Relaxed structures: Cu4ZnHgGe2S2Se6

Biaxial strain was applied to Cu4ZnHgGe2S2Se6 in the (001) plane. Positive strain is tensile. Indices refer to the conventional cell of the ordered crystal (Cm). The atoms and the rest of the lattice relaxed, so that the only stress is the imposed one.

Cu4ZnHgGe2S2Se6 (Cm), relaxed in r2SCAN (VASP):
{"group": "Cm", "cell": {"a": 11.014, "b": 7.943, "c": 7.916, "beta": 90.36}, "sites": [["Cu", "4b", 0.4995, 0.2706, 0.0058], ["Cu", "4b", 0.5, 0.2406, 0.494], ["Ge", "2a", 0.2541, 0.5, 0.7576], ["Ge", "2a", 0.2617, 0, 0.2582], ["Hg", "2a", 0.2607, 0, 0.7505], ["S", "2a", 0.3786, 0.5, 0.9943], ["S", "2a", 0.3908, 0, 0.4804], ["Se", "2a", 0.3854, 0.5, 0.5105], ["Se", "2a", 0.3984, 0, 0.0263], ["Se", "4b", 0.1165, 0.2671, 0.752], ["Se", "4b", 0.1301, 0.2415, 0.2513], ["Zn", "2a", 0.2578, 0.5, 0.246]]}

Cu4ZnHgGe2S2Se6 (Cm), relaxed in PBEsol (VASP):
{"group": "Cm", "cell": {"a": 10.931, "b": 7.908, "c": 7.878, "beta": 90.38}, "sites": [["Cu", "4b", 0.4993, 0.2695, 0.0054], ["Cu", "4b", 0.4998, 0.2408, 0.4938], ["Ge", "2a", 0.2543, 0.5, 0.7582], ["Ge", "2a", 0.2612, 0, 0.2588], ["Hg", "2a", 0.2607, 0, 0.7501], ["S", "2a", 0.3807, 0.5, 0.9963], ["S", "2a", 0.3921, 0, 0.4829], ["Se", "2a", 0.3874, 0.5, 0.5092], ["Se", "2a", 0.3997, 0, 0.0247], ["Se", "4b", 0.1148, 0.2653, 0.7518], ["Se", "4b", 0.1284, 0.244, 0.251], ["Zn", "2a", 0.2591, 0.5, 0.2458]]}

Cu4ZnHgGe2S2Se6 (Cm), relaxed in GAM (VASP):
{"group": "Cm", "cell": {"a": 11.378, "b": 8.194, "c": 8.162, "beta": 90.5}, "sites": [["Cu", "4b", 0.4988, 0.2719, 0.0056], ["Cu", "4b", 0.4992, 0.2363, 0.4941], ["Ge", "2a", 0.2561, 0.5, 0.7578], ["Ge", "2a", 0.2627, 0, 0.258], ["Hg", "2a", 0.257, 0, 0.7533], ["S", "2a", 0.3764, 0.5, 0.9895], ["S", "2a", 0.3863, 0, 0.4763], ["Se", "2a", 0.3845, 0.5, 0.5146], ["Se", "2a", 0.3955, 0, 0.0284], ["Se", "4b", 0.1203, 0.2717, 0.7518], ["Se", "4b", 0.1332, 0.2385, 0.2513], ["Zn", "2a", 0.2582, 0.5, 0.2465]]}

Cu4ZnHgGe2S2Se6 (Cm), -1.5% biaxial strain in the (001) plane, relaxed in r2SCAN (VASP):
{"group": "Cm", "cell": {"a": 10.848, "b": 7.825, "c": 8.02, "beta": 90.37}, "sites": [["Cu", "4b", 0.0014, 0.2291, 0.0048], ["Cu", "4b", 0.0018, 0.2582, 0.4949], ["Ge", "2a", 0.2541, 0.5, 0.758], ["Ge", "2a", 0.262, 0, 0.2585], ["Hg", "2a", 0.2647, 0, 0.75], ["S", "2a", 0.3769, 0.5, 0.994], ["S", "2a", 0.3904, 0, 0.4796], ["Se", "2a", 0.3834, 0.5, 0.5109], ["Se", "2a", 0.3979, 0, 0.0272], ["Se", "4b", 0.1146, 0.2656, 0.752], ["Se", "4b", 0.1281, 0.242, 0.2514], ["Zn", "2a", 0.2584, 0.5, 0.2456]]}

Cu4ZnHgGe2S2Se6 (Cm), -1.5% biaxial strain in the (001) plane, relaxed in PBEsol (VASP):
{"group": "Cm", "cell": {"a": 10.767, "b": 7.79, "c": 7.994, "beta": 90.4}, "sites": [["Cu", "4b", 0.498, 0.2419, 0.5058], ["Cu", "4b", 0.4986, 0.2707, 0.9952], ["Ge", "2a", 0.2379, 0.5, 0.7408], ["Ge", "2a", 0.2458, 0, 0.2418], ["Hg", "2a", 0.2356, 0.5, 0.2497], ["S", "2a", 0.1085, 0.5, 0.5174], ["S", "2a", 0.1216, 0, 0.004], ["Se", "2a", 0.1006, 0.5, 0.9743], ["Se", "2a", 0.1148, 0, 0.4908], ["Se", "4b", 0.3736, 0.2559, 0.7491], ["Se", "4b", 0.3873, 0.236, 0.2483], ["Zn", "2a", 0.2406, 0, 0.7544]]}

Cu4ZnHgGe2S2Se6 (Cm), -1.5% biaxial strain in the (001) plane, relaxed in GAM (VASP):
{"group": "Cm", "cell": {"a": 11.208, "b": 8.07, "c": 8.253, "beta": 90.44}, "sites": [["Cu", "4b", 0.0003, 0.228, 0.0049], ["Cu", "4b", 0.0004, 0.2626, 0.4942], ["Ge", "2a", 0.2568, 0.5, 0.758], ["Ge", "2a", 0.2632, 0, 0.2588], ["Hg", "2a", 0.259, 0, 0.754], ["S", "2a", 0.3757, 0.5, 0.989], ["S", "2a", 0.3859, 0, 0.4762], ["Se", "2a", 0.3839, 0.5, 0.5148], ["Se", "2a", 0.3955, 0, 0.0296], ["Se", "4b", 0.1186, 0.271, 0.7516], ["Se", "4b", 0.1316, 0.239, 0.2512], ["Zn", "2a", 0.2579, 0.5, 0.2459]]}

Cu4ZnHgGe2S2Se6 (Cm), +1.5% biaxial strain in the (001) plane, relaxed in r2SCAN (VASP):
{"group": "Cm", "cell": {"a": 11.179, "b": 8.063, "c": 7.82, "beta": 90.33}, "sites": [["Cu", "4b", 0.0017, 0.2609, 0.5071], ["Cu", "4b", 0.0026, 0.231, 0.9934], ["Ge", "2a", 0.2389, 0.5, 0.7419], ["Ge", "2a", 0.2456, 0, 0.2421], ["Hg", "2a", 0.2436, 0.5, 0.2496], ["S", "2a", 0.1091, 0.5, 0.5188], ["S", "2a", 0.1194, 0, 0.0051], ["Se", "2a", 0.1019, 0.5, 0.9752], ["Se", "2a", 0.1126, 0, 0.4891], ["Se", "4b", 0.3678, 0.2583, 0.7489], ["Se", "4b", 0.3819, 0.2312, 0.2481], ["Zn", "2a", 0.2411, 0, 0.753]]}

Cu4ZnHgGe2S2Se6 (Cm), +1.5% biaxial strain in the (001) plane, relaxed in PBEsol (VASP):
{"group": "Cm", "cell": {"a": 11.095, "b": 8.027, "c": 7.775, "beta": 90.38}, "sites": [["Cu", "4b", 0.4974, 0.2686, 0.006], ["Cu", "4b", 0.4979, 0.2395, 0.4935], ["Ge", "2a", 0.2545, 0.5, 0.758], ["Ge", "2a", 0.2607, 0, 0.2584], ["Hg", "2a", 0.257, 0, 0.7502], ["S", "2a", 0.3826, 0.5, 0.9966], ["S", "2a", 0.3925, 0, 0.4834], ["Se", "2a", 0.3892, 0.5, 0.509], ["Se", "2a", 0.4, 0, 0.0235], ["Se", "4b", 0.1167, 0.2666, 0.7519], ["Se", "4b", 0.1302, 0.2437, 0.2511], ["Zn", "2a", 0.2588, 0.5, 0.2461]]}

Cu4ZnHgGe2S2Se6 (Cm), +1.5% biaxial strain in the (001) plane, relaxed in GAM (VASP):
{"group": "Cm", "cell": {"a": 11.55, "b": 8.316, "c": 8.082, "beta": 90.55}, "sites": [["Cu", "4b", 0.002, 0.2657, 0.5063], ["Cu", "4b", 0.0024, 0.2286, 0.9937], ["Ge", "2a", 0.2377, 0.5, 0.7423], ["Ge", "2a", 0.2444, 0, 0.2425], ["Hg", "2a", 0.2453, 0.5, 0.2466], ["S", "2a", 0.1136, 0.5, 0.5232], ["S", "2a", 0.1229, 0, 0.0102], ["Se", "2a", 0.1047, 0.5, 0.9726], ["Se", "2a", 0.1151, 0, 0.4855], ["Se", "4b", 0.3652, 0.2622, 0.7487], ["Se", "4b", 0.3781, 0.2274, 0.2482], ["Zn", "2a", 0.2411, 0, 0.7533]]}

Cu4ZnHgGe2S2Se6 (Cm), +3% biaxial strain in the (001) plane, relaxed in r2SCAN (VASP):
{"group": "Cm", "cell": {"a": 11.344, "b": 8.182, "c": 7.736, "beta": 90.36}, "sites": [["Cu", "4b", 0.0032, 0.262, 0.5067], ["Cu", "4b", 0.0036, 0.2316, 0.9935], ["Ge", "2a", 0.2393, 0.5, 0.7426], ["Ge", "2a", 0.2454, 0, 0.2422], ["Hg", "2a", 0.2471, 0.5, 0.2498], ["S", "2a", 0.1091, 0.5, 0.5182], ["S", "2a", 0.1181, 0, 0.0047], ["Se", "2a", 0.102, 0.5, 0.9768], ["Se", "2a", 0.1114, 0, 0.4892], ["Se", "4b", 0.3664, 0.2586, 0.7487], ["Se", "4b", 0.3803, 0.2301, 0.2481], ["Zn", "2a", 0.2407, 0, 0.7523]]}

Cu4ZnHgGe2S2Se6 (Cm), +3% biaxial strain in the (001) plane, relaxed in PBEsol (VASP):
{"group": "Cm", "cell": {"a": 11.259, "b": 8.146, "c": 7.676, "beta": 90.38}, "sites": [["Cu", "4b", 0.0036, 0.2618, 0.5067], ["Cu", "4b", 0.0044, 0.2322, 0.9928], ["Ge", "2a", 0.2396, 0.5, 0.7423], ["Ge", "2a", 0.2452, 0, 0.2425], ["Hg", "2a", 0.2465, 0.5, 0.2504], ["S", "2a", 0.107, 0.5, 0.5161], ["S", "2a", 0.1158, 0, 0.003], ["Se", "2a", 0.0998, 0.5, 0.9785], ["Se", "2a", 0.1092, 0, 0.4917], ["Se", "4b", 0.3681, 0.2564, 0.7487], ["Se", "4b", 0.3817, 0.2325, 0.2477], ["Zn", "2a", 0.2414, 0, 0.7537]]}

Cu4ZnHgGe2S2Se6 (Cm), +3% biaxial strain in the (001) plane, relaxed in GAM (VASP):
{"group": "Cm", "cell": {"a": 11.72, "b": 8.439, "c": 8.01, "beta": 90.63}, "sites": [["Cu", "4b", 0.0028, 0.2288, 0.9931], ["Cu", "4b", 0.003, 0.2683, 0.5065], ["Ge", "2a", 0.2381, 0.5, 0.7427], ["Ge", "2a", 0.2449, 0, 0.2429], ["Hg", "2a", 0.2473, 0.5, 0.2463], ["S", "2a", 0.1139, 0.5, 0.5226], ["S", "2a", 0.1227, 0, 0.0102], ["Se", "2a", 0.1051, 0.5, 0.9733], ["Se", "2a", 0.1152, 0, 0.4855], ["Se", "4b", 0.3638, 0.2631, 0.7487], ["Se", "4b", 0.3768, 0.2265, 0.2483], ["Zn", "2a", 0.2404, 0, 0.7534]]}

Cu4ZnHgGe2S2Se6 (Cm), +3% biaxial strain in the (001) plane, other dimensions held, relaxed in r2SCAN (VASP):
{"group": "Cm", "cell": {"a": 11.344, "b": 8.182, "c": 7.917, "beta": 90.37}, "sites": [["Cu", "4b", 0.0018, 0.2614, 0.5063], ["Cu", "4b", 0.0023, 0.2314, 0.9932], ["Ge", "2a", 0.2389, 0.5, 0.7423], ["Ge", "2a", 0.2455, 0, 0.2425], ["Hg", "2a", 0.2444, 0.5, 0.2498], ["S", "2a", 0.1097, 0.5, 0.5196], ["S", "2a", 0.1191, 0, 0.0059], ["Se", "2a", 0.1031, 0.5, 0.9753], ["Se", "2a", 0.1131, 0, 0.489], ["Se", "4b", 0.3676, 0.2589, 0.7485], ["Se", "4b", 0.3812, 0.2307, 0.2478], ["Zn", "2a", 0.2406, 0, 0.7538]]}

Cu4ZnHgGe2S2Se6 (Cm), +3% biaxial strain in the (001) plane, other dimensions held, relaxed in PBEsol (VASP):
{"group": "Cm", "cell": {"a": 11.259, "b": 8.146, "c": 7.878, "beta": 90.39}, "sites": [["Cu", "4b", 0.0017, 0.2617, 0.5058], ["Cu", "4b", 0.0026, 0.2321, 0.9938], ["Ge", "2a", 0.2394, 0.5, 0.742], ["Ge", "2a", 0.2451, 0, 0.2422], ["Hg", "2a", 0.2441, 0.5, 0.2505], ["S", "2a", 0.1079, 0.5, 0.5173], ["S", "2a", 0.1168, 0, 0.0038], ["Se", "2a", 0.1013, 0.5, 0.9773], ["Se", "2a", 0.1107, 0, 0.4909], ["Se", "4b", 0.3698, 0.2565, 0.7486], ["Se", "4b", 0.3829, 0.2329, 0.2477], ["Zn", "2a", 0.241, 0, 0.7541]]}

Cu4ZnHgGe2S2Se6 (Cm), +3% biaxial strain in the (001) plane, other dimensions held, relaxed in GAM (VASP):
{"group": "Cm", "cell": {"a": 11.72, "b": 8.439, "c": 8.163, "beta": 90.52}, "sites": [["Cu", "4b", 0.4978, 0.2711, 0.0062], ["Cu", "4b", 0.4979, 0.2328, 0.4938], ["Ge", "2a", 0.2555, 0.5, 0.7574], ["Ge", "2a", 0.2626, 0, 0.2579], ["Hg", "2a", 0.2537, 0, 0.7544], ["S", "2a", 0.3767, 0.5, 0.9885], ["S", "2a", 0.3855, 0, 0.476], ["Se", "2a", 0.384, 0.5, 0.5154], ["Se", "2a", 0.3941, 0, 0.0279], ["Se", "4b", 0.1229, 0.2736, 0.7515], ["Se", "4b", 0.1356, 0.2366, 0.2513], ["Zn", "2a", 0.2591, 0.5, 0.2469]]}
